Crystal record: In3PAs2 (I-4m2)

The starting structure is that of InAs (F-43m), with 1/3 of the As replaced by P in one ordered arrangement.

How was it computed?
PBEsol: plane-wave DFT (VASP), gave the structure
HSE06: hybrid DFT (VASP), at the PBEsol geometry
SevenNet-l3i5: machine-learned potential, relaxed for itself
r2SCAN: meta-GGA DFT (GPAW), at the PBEsol geometry

Computing times, on virtual CPUs of a shared server
Method | k-points | One run
PBEsol (VASP) | 6×6×6 | not given
r2SCAN (GPAW) | 6×6×6 | 10 min on 2 CPUs
HSE06 (VASP) | 3×3×3 | not given
SevenNet-l3i5 | n/a | under 1 s on 1 CPU
One run is the wall time to compute the 6-atom cell from scratch, at fixed geometry with those k-points, plus any analysis of its bands, orbitals and charges, which differs between methods.

The formation energy's elemental references include orthorhombic P.

What does the calculation predict?
Band gap (eV): PBEsol gives 0.00, HSE06 gives 0.74, r2SCAN gives 0.42
Formation energy (eV/atom): PBEsol gives −0.191, SevenNet-l3i5 gives −0.233
Volume per atom (Å³): PBEsol gives 27.28, SevenNet-l3i5 gives 28.60
Bulk modulus (GPa): PBEsol gives 59, SevenNet-l3i5 gives 50
Harmonic-mean electron mass (m_e): r2SCAN gives 0.029
Harmonic-mean hole mass (m_e): r2SCAN gives 0.08
Highest TO phonon at Γ (cm⁻¹): PBEsol gives 296, SevenNet-l3i5 gives 310

It has no band gap in PBEsol.

What has been measured?
The measured band gap is 0.704 eV at 0 K (Wei, 2011; on samples of about this composition whose sites are disordered), while HSE06 gives 0.74 eV.

What is known of its stability?
At 0 K, PBEsol finds no imaginary vibration at the zone centre.

Where are the atoms?
data_In3PAs2
_symmetry_space_group_name_H-M 'I-4m2'
_symmetry_Int_Tables_number 119
_cell_length_a 4.262
_cell_length_b 4.262
_cell_length_c 18.023
_cell_angle_alpha 90
_cell_angle_beta 90
_cell_angle_gamma 90
loop_
_atom_site_label
_atom_site_fract_x
_atom_site_fract_y
_atom_site_fract_z
P1 0 0 0
As1 0 0 0.3352
In1 0 0.5 0.0795
In2 0.5 0 0.25